Relaxed structures: FeCo3Ni8

In FeCo3Ni8, one Ni atom in 24 (next to 3 Fe and 9 Ni) was replaced by Cu or Au. All runs used one cell of 36 atoms, in which the atoms and the lattice relaxed.

Cu substituting for Ni (next to 3 Fe and 9 Ni) in FeCo3Ni8 (P-31m), 1 in 24, spin-polarized, relaxed in r2SCAN:
{"group": "R32", "cell": {"a": 7.403, "c": 24.288}, "sites": [["Co", "3b", 0, 0, 0.5], ["Co", "6c", 0, 0, 0.1665], ["Co", "9e", 0, 0.3328, 0.5], ["Co", "9e", 0, 0.6671, 0.5], ["Cu", "3a", 0, 0, 0], ["Fe", "9d", 0, 0.6629, 0], ["Ni", "6c", 0, 0, 0.3334], ["Ni", "9d", 0, 0.3319, 0], ["Ni", "18f", 0.1086, 0.221, 0.2498], ["Ni", "18f", 0.1093, 0.2216, 0.5833], ["Ni", "18f", 0.1101, 0.2225, 0.9161]]}

Cu substituting for Ni (next to 3 Fe and 9 Ni) in FeCo3Ni8 (P-31m), 1 in 24, spin-polarized, relaxed in PBEsol:
{"group": "R32", "cell": {"a": 7.366, "c": 24.089}, "sites": [["Co", "3a", 0, 0, 0], ["Co", "6c", 0, 0, 0.3335], ["Co", "9d", 0, 0.3332, 0], ["Co", "9d", 0, 0.667, 0], ["Cu", "3b", 0, 0, 0.5], ["Fe", "9e", 0, 0.6622, 0.5], ["Ni", "6c", 0, 0, 0.1668], ["Ni", "9e", 0, 0.3323, 0.5], ["Ni", "18f", 0.1091, 0.2214, 0.7495], ["Ni", "18f", 0.1096, 0.2216, 0.083], ["Ni", "18f", 0.1108, 0.555, 0.0826]]}

Cu substituting for Ni (next to 3 Fe and 9 Ni) in FeCo3Ni8 (P-31m), 1 in 24, spin-polarized, relaxed in r2SCAN+rVV10:
{"group": "R32", "cell": {"a": 7.378, "c": 24.202}, "sites": [["Co", "3a", 0, 0, 0], ["Co", "6c", 0, 0, 0.3335], ["Co", "9d", 0, 0.3329, 0], ["Co", "9d", 0, 0.6671, 0], ["Cu", "3b", 0, 0, 0.5], ["Fe", "9e", 0, 0.6629, 0.5], ["Ni", "6c", 0, 0, 0.1666], ["Ni", "9e", 0, 0.3319, 0.5], ["Ni", "18f", 0.1087, 0.2211, 0.7498], ["Ni", "18f", 0.1093, 0.2216, 0.0833], ["Ni", "18f", 0.1101, 0.2225, 0.4162]]}

Au substituting for Ni (next to 3 Fe and 9 Ni) in FeCo3Ni8 (P-31m), 1 in 24, spin-polarized, relaxed in r2SCAN:
{"group": "R32", "cell": {"a": 7.45, "c": 24.422}, "sites": [["Au", "3b", 0, 0, 0.5], ["Co", "3a", 0, 0, 0], ["Co", "6c", 0, 0, 0.3329], ["Co", "9d", 0, 0.3312, 0], ["Co", "9d", 0, 0.6683, 0], ["Fe", "9e", 0, 0.6568, 0.5], ["Ni", "6c", 0, 0, 0.1671], ["Ni", "9e", 0, 0.3395, 0.5], ["Ni", "18f", 0.1068, 0.552, 0.0807], ["Ni", "18f", 0.1089, 0.2213, 0.7495], ["Ni", "18f", 0.1089, 0.2208, 0.0833]]}

Au substituting for Ni (next to 3 Fe and 9 Ni) in FeCo3Ni8 (P-31m), 1 in 24, spin-polarized, relaxed in PBEsol:
{"group": "R32", "cell": {"a": 7.408, "c": 24.224}, "sites": [["Au", "3b", 0, 0, 0.5], ["Co", "3a", 0, 0, 0], ["Co", "6c", 0, 0, 0.3329], ["Co", "9d", 0, 0.3317, 0], ["Co", "9d", 0, 0.6684, 0], ["Fe", "9e", 0, 0.6566, 0.5], ["Ni", "6c", 0, 0, 0.1671], ["Ni", "9e", 0, 0.3394, 0.5], ["Ni", "18f", 0.1069, 0.5528, 0.0806], ["Ni", "18f", 0.1093, 0.2209, 0.0831], ["Ni", "18f", 0.1093, 0.2216, 0.7492]]}

Au substituting for Ni (next to 3 Fe and 9 Ni) in FeCo3Ni8 (P-31m), 1 in 24, spin-polarized, relaxed in r2SCAN+rVV10:
{"group": "R32", "cell": {"a": 7.423, "c": 24.335}, "sites": [["Au", "3a", 0, 0, 0], ["Co", "3b", 0, 0, 0.5], ["Co", "6c", 0, 0, 0.1671], ["Co", "9e", 0, 0.3313, 0.5], ["Co", "9e", 0, 0.6683, 0.5], ["Fe", "9d", 0, 0.6569, 0], ["Ni", "6c", 0, 0, 0.3329], ["Ni", "9d", 0, 0.3395, 0], ["Ni", "18f", 0.1068, 0.5521, 0.5807], ["Ni", "18f", 0.1089, 0.2213, 0.2495], ["Ni", "18f", 0.1089, 0.2208, 0.5833]]}
